Magnetic moments of CaCo2Ag3 (P6/mmm)

The starting structure is that of CaNi2Zn3 (P6/mmm), with Ni replaced by Co, and Zn replaced by Ag.

Method
VASP relaxed the atoms and the lattice in PBE, with PBE PAW potentials (Ca_pv, Co, Ag), a 520 eV cutoff, Gaussian smearing of 0.1 eV and 3×3×6 k-points along the computed cell's own vectors. The spins are collinear and spin–orbit coupling is left out, so no moment has an orbital part. An atom's moment is the part within a sphere round it, so the atoms' moments needn't add up to the cell's. In a test, such moments on V to Ni lay typically 0.2 to 0.4 μB from measured ordered moments. In a test, a search of spin orders like the one below ended with antiparallel spins for three in four known antiferromagnets, and with parallel ones for seven in eight ferromagnets.

Computing times, on virtual CPUs of a shared Intel Xeon server
Method | k-points | Work | Runs | Total CPU time
PBE (VASP) | 3×3×6 | 1 cell of 18 atoms, relaxed | 4 | 2.1 h
A total includes any relaxation, mostly from another method's geometry, and further runs for band edges, spin states, other properties or references, whose cells and meshes can differ.

A machine-learned potential finds that the relaxed structure, once disturbed, distorts and gains about 90 meV per atom or more. The PBE formation energy is against the pure elements, each relaxed by the same method, and has no fitted corrections. In a test on known compounds, such values lay typically 0.05 eV per atom from measured enthalpies, and over 0.18 in one case of ten.

Structure
The crystal is hexagonal (P6/mmm). Its 18-atom cell in extended XYZ format, in Å:
18
Lattice="9.2157 0 0 -4.6079 7.9811 0 0 0 4.5016" pbc="T T T"
Ca 0 0 2.251
Ca 0 5.321 0
Ca 4.608 2.66 0
Co 0 2.634 2.251
Co 6.934 1.317 2.251
Co 2.281 1.317 2.251
Co 2.327 6.664 2.251
Co -2.327 6.664 2.251
Co 4.608 5.347 2.251
Ag 4.608 0 2.251
Ag 2.304 3.991 2.251
Ag -2.304 3.991 2.251
Ag 2.836 0 0
Ag 1.418 2.456 0
Ag -3.19 5.525 0
Ag -1.418 2.456 0
Ag 3.19 5.525 0
Ag 6.379 0 0

Spin moments in μB, in the same order of atoms:
PBE: −0.18 −0.07 −0.07 1.49 1.49 1.49 1.49 1.49 1.49 −0.01 −0.01 −0.01 −0.01 −0.01 −0.01 −0.01 −0.01 −0.01

Results
Property | Method and value
Net spin moment of the 18-atom cell | PBE gives 8.15 μB
Formation energy | PBE gives 0.180 eV/atom
Volume | PBE gives 18.39 Å³ per atom

In PBE the state given has parallel spins, and no gap or one of under 0.1 eV. Its spins started with sizes of 2.5 μB on Co. The crystal was first relaxed from a start with parallel spins, and two other patterns of signs were then tried at that geometry. The first state is the one given. The nearest other had antiparallel spins that don't cancel, with a net moment of 5.79 μB for this cell, and lay 40 meV per atom of Co above it. An order that wasn't tried may lie lower. The relaxation kept the symmetry of the atoms and their starting spins. Any distortions of under 0.02 Å were then averaged out.

As the formation energy is positive, the crystal is unstable against its elements in this method.